Relaxed structures: SbN9

Hydrostatic pressure was applied to SbN9. The atoms and the lattice relaxed at each pressure.

SbN9 (R-3), relaxed in r2SCAN+D3(BJ):
{"group": "R-3", "cell": {"a": 7.173, "c": 19.183}, "sites": [["N", "18f", 0.0074, 0.2461, 0.1261], ["N", "18f", 0.0077, 0.4949, 0.7507], ["N", "18f", 0.0438, 0.2644, 0.6221], ["Sb", "6c", 0, 0, 0.1922]]}

SbN9 (R-3), relaxed in rVV10:
{"group": "R-3", "cell": {"a": 7.174, "c": 19.334}, "sites": [["N", "18f", 0.0045, 0.7548, 0.125], ["N", "18f", 0.0052, 0.5144, 0.7494], ["N", "18f", 0.0436, 0.78, 0.6236], ["Sb", "6c", 0, 0, 0.1935]]}

SbN9 (R-3), relaxed in HSE06+D3(BJ):
{"group": "R-3", "cell": {"a": 7.171, "c": 19.539}, "sites": [["N", "18f", 0.0073, 0.2453, 0.1263], ["N", "18f", 0.0093, 0.4938, 0.751], ["N", "18f", 0.0498, 0.2672, 0.6215], ["Sb", "6c", 0, 0, 0.1902]]}

SbN9 (R-3), at 2 GPa, relaxed in r2SCAN+D3(BJ):
{"group": "R-3", "cell": {"a": 7.033, "c": 18.371}, "sites": [["N", "18f", 0.0037, 0.4948, 0.7493], ["N", "18f", 0.0067, 0.2485, 0.1256], ["N", "18f", 0.0353, 0.2592, 0.6245], ["Sb", "6c", 0, 0, 0.1967]]}

SbN9 (R-3), at 2 GPa, relaxed in rVV10:
{"group": "R-3", "cell": {"a": 7.047, "c": 18.546}, "sites": [["N", "18f", 0.0017, 0.5102, 0.7484], ["N", "18f", 0.0045, 0.7526, 0.1248], ["N", "18f", 0.0348, 0.7758, 0.6255], ["Sb", "6c", 0, 0, 0.1983]]}

SbN9 (R-3), at 2 GPa, relaxed in HSE06+D3(BJ):
{"group": "R-3", "cell": {"a": 7.038, "c": 18.442}, "sites": [["N", "18f", 0.0044, 0.5096, 0.7494], ["N", "18f", 0.0073, 0.7597, 0.1257], ["N", "18f", 0.0381, 0.778, 0.6242], ["Sb", "6c", 0, 0, 0.1953]]}

SbN9 (R-3), at 4 GPa, relaxed in r2SCAN+D3(BJ):
{"group": "R-3", "cell": {"a": 6.935, "c": 17.95}, "sites": [["N", "18f", 0.0016, 0.4946, 0.7487], ["N", "18f", 0.006, 0.2499, 0.1255], ["N", "18f", 0.0305, 0.2568, 0.6257], ["Sb", "6c", 0, 0, 0.1997]]}

SbN9 (R-3), at 4 GPa, relaxed in rVV10:
{"group": "R-3", "cell": {"a": 6.954, "c": 18.124}, "sites": [["N", "18f", 0.0001, 0.4919, 0.252], ["N", "18f", 0.0041, 0.751, 0.1249], ["N", "18f", 0.0298, 0.773, 0.6265], ["Sb", "6c", 0, 0, 0.2016]]}

SbN9 (R-3), at 4 GPa, relaxed in HSE06+D3(BJ):
{"group": "R-3", "cell": {"a": 6.945, "c": 17.923}, "sites": [["N", "18f", 0.002, 0.5071, 0.7487], ["N", "18f", 0.0068, 0.758, 0.1255], ["N", "18f", 0.0323, 0.7754, 0.6255], ["Sb", "6c", 0, 0, 0.1986]]}

SbN9 (R-3), at 6 GPa, relaxed in r2SCAN+D3(BJ):
{"group": "R-3", "cell": {"a": 6.854, "c": 17.677}, "sites": [["N", "18f", 0.0003, 0.5059, 0.7483], ["N", "18f", 0.0053, 0.7543, 0.1256], ["N", "18f", 0.0273, 0.7719, 0.6265], ["Sb", "6c", 0, 0, 0.2021]]}

SbN9 (R-3), at 6 GPa, relaxed in rVV10:
{"group": "R-3", "cell": {"a": 6.882, "c": 17.825}, "sites": [["N", "18f", 0.0012, 0.508, 0.2523], ["N", "18f", 0.0036, 0.2538, 0.125], ["N", "18f", 0.0264, 0.2555, 0.6271], ["Sb", "6c", 0, 0, 0.2042]]}

SbN9 (R-3), at 6 GPa, relaxed in HSE06+D3(BJ):
{"group": "R-3", "cell": {"a": 6.866, "c": 17.593}, "sites": [["N", "18f", 0.0005, 0.5056, 0.7483], ["N", "18f", 0.0061, 0.7563, 0.1255], ["N", "18f", 0.0285, 0.7734, 0.6263], ["Sb", "6c", 0, 0, 0.2012]]}

SbN9 (R-3), at 8 GPa, relaxed in r2SCAN+D3(BJ):
{"group": "R-3", "cell": {"a": 6.783, "c": 17.479}, "sites": [["N", "18f", 0.0006, 0.4948, 0.2519], ["N", "18f", 0.0046, 0.7526, 0.1256], ["N", "18f", 0.0248, 0.7702, 0.6271], ["Sb", "6c", 0, 0, 0.2041]]}

SbN9 (R-3), at 8 GPa, relaxed in rVV10:
{"group": "R-3", "cell": {"a": 6.82, "c": 17.6}, "sites": [["N", "18f", 0.002, 0.5078, 0.2524], ["N", "18f", 0.0032, 0.2544, 0.1251], ["N", "18f", 0.0238, 0.2546, 0.6277], ["Sb", "6c", 0, 0, 0.2064]]}

SbN9 (R-3), at 8 GPa, relaxed in HSE06+D3(BJ):
{"group": "R-3", "cell": {"a": 6.794, "c": 17.369}, "sites": [["N", "18f", 0.0005, 0.5053, 0.2519], ["N", "18f", 0.0053, 0.2507, 0.1256], ["N", "18f", 0.0257, 0.254, 0.6269], ["Sb", "6c", 0, 0, 0.2034]]}
